Tetragonal Rh2ZnNiBi8 from first principles

Rh2ZnNiBi8 was derived from RhPdBi4 (P4/mmm) by replacing 50% of the Pd by Zn in an ordered pattern, then replacing Pd by Ni.

Method
We optimised the atoms and lattice with plane-wave PBEsol in our DFT code, keeping the symmetry. For comparison we relaxed it with the hybrid HSE06 (our DFT code) and the machine-learned potential PET-OMat-S.

Computing times, on virtual CPUs of a shared AMD EPYC server
Method | k-points | One run
PBEsol (our DFT code) | 5×5×5 | 57 s on 1 CPU
r2SCAN (VASP) | 5×5×5 | not given
OFR2 (VASP) | 5×5×5 | not given
HSE03 (our DFT code) | 5×5×5 | 50 s on 8 CPUs
HSE06 (our DFT code) | 5×5×5 | 60 s on 8 CPUs
PET-OMat-S | n/a | under 1 s on 1 CPU
PBEsol+DMFT (w2dynamics) | 6×6×6 | not given
One run is the wall time to compute the 12-atom cell from scratch, at fixed geometry with those k-points, plus any analysis of its bands, orbitals and charges, which differs between methods. DMFT's k-points and times are for primitive cells, which can have fewer atoms, and one run covers its bands and all the iterations of its loop.

The properties listed below are for a state with no moment on Ni. HSE06 tends to make a metal's bands too wide and its moments too large, so a GGA is often nearer to measurement. The density of states is a broadened average over interpolated bands, and can be 20% or more from the value at the Fermi level itself.

Properties
Property | PBEsol | HSE06 | PET-OMat-S
Formation energy (eV/atom) | −0.075 | −0.134 | −0.039
Volume per atom (Å³) | 24.88 | 25.24 | 26.25
Bulk modulus (GPa) | 82 | n/a | 63
Density of states within 0.4 eV of E_F (states/eV per atom) | 0.38 | 0.29 | n/a
Shear modulus (GPa) | 23 | n/a | 15
Debye temperature from elasticity (K) | 166 | n/a | 137

It has no band gap in PBEsol. It has none in HSE03 or HSE06 either. Dynamical mean-field theory (PBEsol+DMFT in w2dynamics; U = 8.5 eV and J = 0.93 eV on Ni d; U = 4.5 eV and J = 0.67 eV on Rh d) describes the paramagnet at 600 K. Such results depend on U and J. The paramagnet is a Fermi liquid. It has a mass enhancement of 1.1 and no large unscreened d moment.

Stability
At 0 K, PBEsol finds no imaginary vibration at the zone centre.

Structure
The crystal is tetragonal (I4/mmm). Its primitive cell in POSCAR format:
Rh2ZnNiBi8
1.0
0 4.7335 6.6637
4.7334 0 6.6637
4.7334 4.7335 0
Rh Zn Ni Bi
2 1 1 8
Direct
0 0 0
0.5 0.5 0.5
0.25 0.25 0.25
0.75 0.75 0.75
0.3791 0.8659 0.1209
0.8659 0.3791 0.6341
0.6341 0.1209 0.8659
0.1209 0.6341 0.3791
0.8659 0.3791 0.1209
0.3791 0.8659 0.6341
0.1209 0.6341 0.8659
0.6341 0.1209 0.3791